Relaxed structures: Ga4Al3PAs6

Hydrostatic pressure was applied to Ga4Al3PAs6. The atoms and the lattice relaxed at each pressure.

Ga4Al3PAs6 (R3m), relaxed in SCAN (VASP):
{"group": "R3m", "cell": {"a": 3.988, "c": 68.305}, "sites": [["Al", "3a", 0, 0, 0.2865], ["Al", "3a", 0, 0, 0.5716], ["Al", "3a", 0, 0, 0.7134], ["As", "3a", 0, 0, 0.1066], ["As", "3a", 0, 0, 0.2505], ["As", "3a", 0, 0, 0.392], ["As", "3a", 0, 0, 0.5357], ["As", "3a", 0, 0, 0.8211], ["As", "3a", 0, 0, 0.9652], ["Ga", "3a", 0, 0, 0.0012], ["Ga", "3a", 0, 0, 0.1424], ["Ga", "3a", 0, 0, 0.4279], ["Ga", "3a", 0, 0, 0.857], ["P", "3a", 0, 0, 0.6789]]}

Ga4Al3PAs6 (R3m), relaxed in PBE+D4 (CP2K):
{"group": "R3m", "cell": {"a": 3.993, "c": 68.454}, "sites": [["Al", "3a", 0, 0, 0.2867], ["Al", "3a", 0, 0, 0.572], ["Al", "3a", 0, 0, 0.7132], ["As", "3a", 0, 0, 0.1064], ["As", "3a", 0, 0, 0.2507], ["As", "3a", 0, 0, 0.3916], ["As", "3a", 0, 0, 0.5361], ["As", "3a", 0, 0, 0.8211], ["As", "3a", 0, 0, 0.9653], ["Ga", "3a", 0, 0, 0.0014], ["Ga", "3a", 0, 0, 0.1422], ["Ga", "3a", 0, 0, 0.4275], ["Ga", "3a", 0, 0, 0.857], ["P", "3a", 0, 0, 0.6787]]}

Ga4Al3PAs6 (R3m), at 1.5 GPa, relaxed in PBEsol (VASP):
{"group": "R3m", "cell": {"a": 3.962, "c": 67.9}, "sites": [["Al", "3a", 0, 0, 0.2865], ["Al", "3a", 0, 0, 0.5717], ["Al", "3a", 0, 0, 0.7133], ["As", "3a", 0, 0, 0.1066], ["As", "3a", 0, 0, 0.2506], ["As", "3a", 0, 0, 0.392], ["As", "3a", 0, 0, 0.5357], ["As", "3a", 0, 0, 0.8211], ["As", "3a", 0, 0, 0.9653], ["Ga", "3a", 0, 0, 0.0012], ["Ga", "3a", 0, 0, 0.1424], ["Ga", "3a", 0, 0, 0.4279], ["Ga", "3a", 0, 0, 0.857], ["P", "3a", 0, 0, 0.6786]]}

Ga4Al3PAs6 (R3m), at 1.5 GPa, relaxed in SCAN (VASP):
{"group": "R3m", "cell": {"a": 3.962, "c": 67.891}, "sites": [["Al", "3a", 0, 0, 0.2867], ["Al", "3a", 0, 0, 0.4283], ["Al", "3a", 0, 0, 0.7135], ["As", "3a", 0, 0, 0.0348], ["As", "3a", 0, 0, 0.1788], ["As", "3a", 0, 0, 0.4642], ["As", "3a", 0, 0, 0.608], ["As", "3a", 0, 0, 0.7495], ["As", "3a", 0, 0, 0.8934], ["Ga", "3a", 0, 0, 0.143], ["Ga", "3a", 0, 0, 0.5721], ["Ga", "3a", 0, 0, 0.8576], ["Ga", "3a", 0, 0, 0.9989], ["P", "3a", 0, 0, 0.3213]]}

Ga4Al3PAs6 (R3m), at 1.5 GPa, relaxed in PBE+D4 (CP2K):
{"group": "R3m", "cell": {"a": 3.966, "c": 68.005}, "sites": [["Al", "3a", 0, 0, 0.2867], ["Al", "3a", 0, 0, 0.572], ["Al", "3a", 0, 0, 0.7132], ["As", "3a", 0, 0, 0.1064], ["As", "3a", 0, 0, 0.2507], ["As", "3a", 0, 0, 0.3916], ["As", "3a", 0, 0, 0.5361], ["As", "3a", 0, 0, 0.8211], ["As", "3a", 0, 0, 0.9653], ["Ga", "3a", 0, 0, 0.0014], ["Ga", "3a", 0, 0, 0.1423], ["Ga", "3a", 0, 0, 0.4275], ["Ga", "3a", 0, 0, 0.857], ["P", "3a", 0, 0, 0.6787]]}

Ga4Al3PAs6 (R3m), at 3 GPa, relaxed in PBEsol (VASP):
{"group": "R3m", "cell": {"a": 3.938, "c": 67.491}, "sites": [["Al", "3a", 0, 0, 0.2868], ["Al", "3a", 0, 0, 0.4283], ["Al", "3a", 0, 0, 0.7135], ["As", "3a", 0, 0, 0.0347], ["As", "3a", 0, 0, 0.1789], ["As", "3a", 0, 0, 0.4643], ["As", "3a", 0, 0, 0.608], ["As", "3a", 0, 0, 0.7494], ["As", "3a", 0, 0, 0.8934], ["Ga", "3a", 0, 0, 0.1431], ["Ga", "3a", 0, 0, 0.5721], ["Ga", "3a", 0, 0, 0.8576], ["Ga", "3a", 0, 0, 0.9987], ["P", "3a", 0, 0, 0.3215]]}

Ga4Al3PAs6 (R3m), at 3 GPa, relaxed in SCAN (VASP):
{"group": "R3m", "cell": {"a": 3.938, "c": 67.491}, "sites": [["Al", "3a", 0, 0, 0.2868], ["Al", "3a", 0, 0, 0.4283], ["Al", "3a", 0, 0, 0.7135], ["As", "3a", 0, 0, 0.0348], ["As", "3a", 0, 0, 0.1788], ["As", "3a", 0, 0, 0.4641], ["As", "3a", 0, 0, 0.6081], ["As", "3a", 0, 0, 0.7495], ["As", "3a", 0, 0, 0.8934], ["Ga", "3a", 0, 0, 0.1429], ["Ga", "3a", 0, 0, 0.5722], ["Ga", "3a", 0, 0, 0.8575], ["Ga", "3a", 0, 0, 0.9989], ["P", "3a", 0, 0, 0.3214]]}

Ga4Al3PAs6 (R3m), at 3 GPa, relaxed in PBE+D4 (CP2K):
{"group": "R3m", "cell": {"a": 3.942, "c": 67.602}, "sites": [["Al", "3a", 0, 0, 0.2867], ["Al", "3a", 0, 0, 0.572], ["Al", "3a", 0, 0, 0.7131], ["As", "3a", 0, 0, 0.1064], ["As", "3a", 0, 0, 0.2508], ["As", "3a", 0, 0, 0.3916], ["As", "3a", 0, 0, 0.5361], ["As", "3a", 0, 0, 0.8211], ["As", "3a", 0, 0, 0.9653], ["Ga", "3a", 0, 0, 0.0014], ["Ga", "3a", 0, 0, 0.1422], ["Ga", "3a", 0, 0, 0.4275], ["Ga", "3a", 0, 0, 0.857], ["P", "3a", 0, 0, 0.6787]]}

Ga4Al3PAs6 (R3m), at 6 GPa, relaxed in PBEsol (VASP):
{"group": "R3m", "cell": {"a": 3.895, "c": 66.762}, "sites": [["Al", "3a", 0, 0, 0.2866], ["Al", "3a", 0, 0, 0.5717], ["Al", "3a", 0, 0, 0.7132], ["As", "3a", 0, 0, 0.1066], ["As", "3a", 0, 0, 0.2506], ["As", "3a", 0, 0, 0.392], ["As", "3a", 0, 0, 0.5357], ["As", "3a", 0, 0, 0.8211], ["As", "3a", 0, 0, 0.9654], ["Ga", "3a", 0, 0, 0.0013], ["Ga", "3a", 0, 0, 0.1424], ["Ga", "3a", 0, 0, 0.4279], ["Ga", "3a", 0, 0, 0.8569], ["P", "3a", 0, 0, 0.6785]]}

Ga4Al3PAs6 (R3m), at 6 GPa, relaxed in SCAN (VASP):
{"group": "R3m", "cell": {"a": 3.897, "c": 66.785}, "sites": [["Al", "3a", 0, 0, 0.2866], ["Al", "3a", 0, 0, 0.4284], ["Al", "3a", 0, 0, 0.7135], ["As", "3a", 0, 0, 0.0347], ["As", "3a", 0, 0, 0.1789], ["As", "3a", 0, 0, 0.4643], ["As", "3a", 0, 0, 0.608], ["As", "3a", 0, 0, 0.7495], ["As", "3a", 0, 0, 0.8934], ["Ga", "3a", 0, 0, 0.1431], ["Ga", "3a", 0, 0, 0.572], ["Ga", "3a", 0, 0, 0.8577], ["Ga", "3a", 0, 0, 0.9987], ["P", "3a", 0, 0, 0.3213]]}

Ga4Al3PAs6 (R3m), at 6 GPa, relaxed in PBE+D4 (CP2K):
{"group": "R3m", "cell": {"a": 3.899, "c": 66.864}, "sites": [["Al", "3a", 0, 0, 0.2869], ["Al", "3a", 0, 0, 0.4281], ["Al", "3a", 0, 0, 0.7133], ["As", "3a", 0, 0, 0.0347], ["As", "3a", 0, 0, 0.1789], ["As", "3a", 0, 0, 0.4639], ["As", "3a", 0, 0, 0.6083], ["As", "3a", 0, 0, 0.7493], ["As", "3a", 0, 0, 0.8936], ["Ga", "3a", 0, 0, 0.143], ["Ga", "3a", 0, 0, 0.5725], ["Ga", "3a", 0, 0, 0.8577], ["Ga", "3a", 0, 0, 0.9986], ["P", "3a", 0, 0, 0.3214]]}
